Relaxed structures: BaAu2Sn2

Shear strain was applied to BaAu2Sn2 between [110] and [001]. The strain is the decrease of the right angle between them, in hundredths of a radian. Indices refer to the conventional cell of the ordered crystal (I4/mmm). Only the atoms relaxed in the strained cells.

BaAu2Sn2 (I4/mmm), relaxed in r2SCAN (our DFT code):
{"group": "I4/mmm", "cell": {"a": 4.781, "c": 11.611}, "sites": [["Au", "4e", 0, 0, 0.3794], ["Ba", "2a", 0, 0, 0], ["Sn", "4d", 0, 0.5, 0.25]]}

BaAu2Sn2 (I4/mmm), relaxed in PBEsol (our DFT code):
{"group": "I4/mmm", "cell": {"a": 4.726, "c": 11.527}, "sites": [["Au", "4e", 0, 0, 0.3809], ["Ba", "2a", 0, 0, 0], ["Sn", "4d", 0, 0.5, 0.25]]}

BaAu2Sn2 (I4/mmm), relaxed in optB88-vdW (VASP):
{"group": "I4/mmm", "cell": {"a": 4.795, "c": 11.792}, "sites": [["Au", "4e", 0, 0, 0.382], ["Ba", "2a", 0, 0, 0], ["Sn", "4d", 0, 0.5, 0.25]]}

BaAu2Sn2 (I4/mmm), relaxed in MS-PBEl (VASP):
{"group": "I4/mmm", "cell": {"a": 4.754, "c": 11.594}, "sites": [["Au", "4e", 0, 0, 0.38], ["Ba", "2a", 0, 0, 0], ["Sn", "4d", 0, 0.5, 0.25]]}

BaAu2Sn2 (I4/mmm), relaxed in AM05 (SIESTA) (doubtful: it relaxed to a cell whose proportions differ from the given one's by over 8%):
{"group": "I4/mmm", "cell": {"a": 4.641, "c": 12.201}, "sites": [["Au", "4e", 0, 0, 0.3888], ["Ba", "2a", 0, 0, 0], ["Sn", "4d", 0, 0.5, 0.25]]}

BaAu2Sn2 (I4/mmm), +1.5% shear strain between [110] and [001], relaxed in r2SCAN (our DFT code):
{"group": "C2/m", "cell": {"a": 6.761, "b": 6.761, "c": 6.675, "beta": 119.57}, "sites": [["Au", "4i", 0.1212, 0.5, 0.2412], ["Ba", "2a", 0, 0, 0], ["Sn", "4h", 0, 0.249, 0.5]]}

BaAu2Sn2 (I4/mmm), +1.5% shear strain between [110] and [001], relaxed in PBEsol (our DFT code):
{"group": "C2/m", "cell": {"a": 6.683, "b": 6.683, "c": 6.619, "beta": 119.46}, "sites": [["Au", "4i", 0.1201, 0.5, 0.2382], ["Ba", "2a", 0, 0, 0], ["Sn", "4h", 0, 0.2492, 0.5]]}

BaAu2Sn2 (I4/mmm), +1.5% shear strain between [110] and [001], relaxed in optB88-vdW (VASP):
{"group": "C2/m", "cell": {"a": 6.782, "b": 6.782, "c": 6.758, "beta": 119.25}, "sites": [["Au", "4i", 0.1185, 0.5, 0.2359], ["Ba", "2a", 0, 0, 0], ["Sn", "4h", 0, 0.2489, 0.5]]}

BaAu2Sn2 (I4/mmm), +1.5% shear strain between [110] and [001], relaxed in MS-PBEl (VASP):
{"group": "C2/m", "cell": {"a": 6.723, "b": 6.723, "c": 6.656, "beta": 119.47}, "sites": [["Au", "4i", 0.1211, 0.5, 0.2401], ["Ba", "2a", 0, 0, 0], ["Sn", "4h", 0, 0.2495, 0.5]]}

BaAu2Sn2 (I4/mmm), +1.5% shear strain between [110] and [001], relaxed in HSE06 (our DFT code):
{"group": "C2/m", "cell": {"a": 6.665, "b": 6.665, "c": 6.807, "beta": 118.45}, "sites": [["Au", "4i", 0.1179, 0.5, 0.235], ["Ba", "2a", 0, 0, 0], ["Sn", "4h", 0, 0.2488, 0.5]]}

BaAu2Sn2 (I4/mmm), +3% shear strain between [110] and [001], relaxed in r2SCAN (our DFT code):
{"group": "C2/m", "cell": {"a": 6.762, "b": 6.761, "c": 6.631, "beta": 118.92}, "sites": [["Au", "4i", 0.1217, 0.5, 0.2411], ["Ba", "2a", 0, 0, 0], ["Sn", "4h", 0, 0.248, 0.5]]}

BaAu2Sn2 (I4/mmm), +3% shear strain between [110] and [001], relaxed in PBEsol (our DFT code):
{"group": "C2/m", "cell": {"a": 6.684, "b": 6.683, "c": 6.575, "beta": 118.81}, "sites": [["Au", "4i", 0.121, 0.5, 0.2381], ["Ba", "2a", 0, 0, 0], ["Sn", "4h", 0, 0.2483, 0.5]]}

BaAu2Sn2 (I4/mmm), +3% shear strain between [110] and [001], relaxed in optB88-vdW (VASP):
{"group": "C2/m", "cell": {"a": 6.782, "b": 6.782, "c": 6.714, "beta": 118.6}, "sites": [["Au", "4i", 0.119, 0.5, 0.2358], ["Ba", "2a", 0, 0, 0], ["Sn", "4h", 0, 0.2478, 0.5]]}

BaAu2Sn2 (I4/mmm), +3% shear strain between [110] and [001], relaxed in MS-PBEl (VASP):
{"group": "C2/m", "cell": {"a": 6.724, "b": 6.723, "c": 6.613, "beta": 118.82}, "sites": [["Au", "4i", 0.1218, 0.5, 0.24], ["Ba", "2a", 0, 0, 0], ["Sn", "4h", 0, 0.2486, 0.5]]}

BaAu2Sn2 (I4/mmm), +3% shear strain between [110] and [001], relaxed in HSE06 (our DFT code):
{"group": "C2/m", "cell": {"a": 6.665, "b": 6.665, "c": 6.763, "beta": 117.79}, "sites": [["Au", "4i", 0.1183, 0.5, 0.235], ["Ba", "2a", 0, 0, 0], ["Sn", "4h", 0, 0.2476, 0.5]]}

BaAu2Sn2 (I4/mmm), +4.5% shear strain between [110] and [001], relaxed in r2SCAN (our DFT code):
{"group": "C2/m", "cell": {"a": 6.763, "b": 6.761, "c": 6.587, "beta": 118.27}, "sites": [["Au", "4i", 0.1222, 0.5, 0.2409], ["Ba", "2a", 0, 0, 0], ["Sn", "4h", 0, 0.247, 0.5]]}

BaAu2Sn2 (I4/mmm), +4.5% shear strain between [110] and [001], relaxed in PBEsol (our DFT code):
{"group": "C2/m", "cell": {"a": 6.685, "b": 6.683, "c": 6.532, "beta": 118.16}, "sites": [["Au", "4i", 0.1219, 0.5, 0.2381], ["Ba", "2a", 0, 0, 0], ["Sn", "4h", 0, 0.2474, 0.5]]}

BaAu2Sn2 (I4/mmm), +4.5% shear strain between [110] and [001], relaxed in optB88-vdW (VASP):
{"group": "C2/m", "cell": {"a": 6.783, "b": 6.782, "c": 6.67, "beta": 117.95}, "sites": [["Au", "4i", 0.1197, 0.5, 0.2357], ["Ba", "2a", 0, 0, 0], ["Sn", "4h", 0, 0.2468, 0.5]]}

BaAu2Sn2 (I4/mmm), +4.5% shear strain between [110] and [001], relaxed in MS-PBEl (VASP):
{"group": "C2/m", "cell": {"a": 6.724, "b": 6.723, "c": 6.569, "beta": 118.17}, "sites": [["Au", "4i", 0.1218, 0.5, 0.2399], ["Ba", "2a", 0, 0, 0], ["Sn", "4h", 0, 0.247, 0.5]]}

BaAu2Sn2 (I4/mmm), +4.5% shear strain between [110] and [001], relaxed in HSE06 (our DFT code):
{"group": "C2/m", "cell": {"a": 6.666, "b": 6.665, "c": 6.72, "beta": 117.12}, "sites": [["Au", "4i", 0.1187, 0.5, 0.2349], ["Ba", "2a", 0, 0, 0], ["Sn", "4h", 0, 0.2465, 0.5]]}

BaAu2Sn2 (I4/mmm), +4.5% shear strain between [110] and [001], relaxed in AM05 (SIESTA) (doubtful: it relaxed to a cell whose proportions differ from the given one's by over 8%):
{"group": "C2/m", "cell": {"a": 6.566, "b": 6.564, "c": 6.797, "beta": 116.27}, "sites": [["Au", "4i", 0.1104, 0.5, 0.2224], ["Ba", "2a", 0, 0, 0], ["Sn", "4h", 0, 0.2451, 0.5]]}
